Relaxed structures: CaPd5

In CaPd5, every Ca atom was replaced by Sr, Ba or La. Each began in the structure of CaPd5, and the atoms and the lattice relaxed within its symmetry.

BaPd5 (P6/mmm), held on the lattice of CaPd5, relaxed in PBEsol:
{"group": "P6/mmm", "cell": {"a": 5.257, "c": 4.385}, "sites": [["Ba", "1a", 0, 0, 0], ["Pd", "2c", "1/3", "2/3", 0], ["Pd", "3g", 0, 0.5, 0.5]]}
